Relaxed structures: Al2S3

In Al2S3, one Al atom in 16 (site 2 of 3) was replaced by Si or Ge. All runs used one cell of 40 atoms, in which the atoms and the lattice relaxed.

Al2S3 (R-3), relaxed in HSE06:
{"group": "R-3", "cell": {"a": 5.989, "c": 16.995}, "sites": [["Al", "3a", 0, 0, 0], ["Al", "3b", 0, 0, 0.5], ["Al", "6c", 0, 0, 0.1796], ["S", "18f", 0.0109, 0.6895, 0.0885]]}

Si substituting for Al (site 2 of 3) in Al2S3 (R-3), 1 in 16, spin-polarized, relaxed in HSE06:
{"group": "R-3", "cell": {"a": 11.976, "c": 17.023}, "sites": [["Al", "3a", 0, 0, 0], ["Al", "6c", 0, 0, 0.1795], ["Al", "9d", 0, 0.5, 0.5], ["Al", "9e", 0, 0.5, 0], ["Al", "18f", 0, 0.4999, 0.8205], ["S", "18f", 0.0053, 0.8445, 0.9116], ["S", "18f", 0.0054, 0.3446, 0.9112], ["S", "18f", 0.0061, 0.828, 0.2447], ["S", "18f", 0.0118, 0.1723, 0.4218], ["Si", "3b", 0, 0, 0.5]]}

Si substituting for Al (site 2 of 3) in Al2S3 (R-3), 1 in 16, spin-polarized, relaxed in PBEsol:
{"group": "R-3", "cell": {"a": 11.948, "c": 16.981}, "sites": [["Al", "3a", 0, 0, 0], ["Al", "6c", 0, 0, 0.1789], ["Al", "9d", 0, 0.5, 0.5], ["Al", "9e", 0, 0.5, 0], ["Al", "18f", 0.0001, 0.5002, 0.1791], ["S", "18f", 0.005, 0.3277, 0.2453], ["S", "18f", 0.0054, 0.8435, 0.9124], ["S", "18f", 0.0056, 0.8278, 0.2454], ["S", "18f", 0.0111, 0.1709, 0.4212], ["Si", "3b", 0, 0, 0.5]]}

Si substituting for Al (site 2 of 3) in Al2S3 (R-3), 1 in 16, spin-polarized, relaxed in r2SCAN:
{"group": "R-3", "cell": {"a": 12.006, "c": 17.021}, "sites": [["Al", "3a", 0, 0, 0], ["Al", "6c", 0, 0, 0.1796], ["Al", "9d", 0, 0.5, 0.5], ["Al", "9e", 0, 0.5, 0], ["Al", "18f", 0.0002, 0.5, 0.8204], ["S", "18f", 0.0052, 0.8441, 0.9118], ["S", "18f", 0.0053, 0.3442, 0.9114], ["S", "18f", 0.0058, 0.8282, 0.245], ["S", "18f", 0.0113, 0.1724, 0.4214], ["Si", "3b", 0, 0, 0.5]]}

Ge substituting for Al (site 2 of 3) in Al2S3 (R-3), 1 in 16, spin-polarized, relaxed in HSE06:
{"group": "R-3", "cell": {"a": 12.022, "c": 17.053}, "sites": [["Al", "3a", 0, 0, 0], ["Al", "6c", 0, 0, 0.1796], ["Al", "9d", 0, 0.5, 0.5], ["Al", "9e", 0, 0.5, 0], ["Al", "18f", 0.0021, 0.5013, 0.8208], ["Ge", "3b", 0, 0, 0.5], ["S", "18f", 0.0053, 0.3448, 0.9109], ["S", "18f", 0.0056, 0.8285, 0.2448], ["S", "18f", 0.0058, 0.8454, 0.9113], ["S", "18f", 0.0115, 0.1777, 0.4207]]}

Ge substituting for Al (site 2 of 3) in Al2S3 (R-3), 1 in 16, spin-polarized, relaxed in PBEsol:
{"group": "R-3", "cell": {"a": 11.996, "c": 17.007}, "sites": [["Al", "3a", 0, 0, 0], ["Al", "6c", 0, 0, 0.1791], ["Al", "9d", 0, 0.5, 0.5], ["Al", "9e", 0, 0.5, 0], ["Al", "18f", 0.002, 0.5013, 0.8212], ["Ge", "3b", 0, 0, 0.5], ["S", "18f", 0.005, 0.8282, 0.2455], ["S", "18f", 0.0053, 0.3278, 0.245], ["S", "18f", 0.0059, 0.8446, 0.9121], ["S", "18f", 0.0108, 0.1768, 0.42]]}

Ge substituting for Al (site 2 of 3) in Al2S3 (R-3), 1 in 16, spin-polarized, relaxed in r2SCAN:
{"group": "R-3", "cell": {"a": 12.05, "c": 17.05}, "sites": [["Al", "3a", 0, 0, 0], ["Al", "6c", 0, 0, 0.1798], ["Al", "9d", 0, 0.5, 0.5], ["Al", "9e", 0, 0.5, 0], ["Al", "18f", 0.0021, 0.5013, 0.8207], ["Ge", "3b", 0, 0, 0.5], ["S", "18f", 0.0052, 0.3443, 0.9111], ["S", "18f", 0.0053, 0.8286, 0.2451], ["S", "18f", 0.0057, 0.845, 0.9116], ["S", "18f", 0.0111, 0.1775, 0.4202]]}
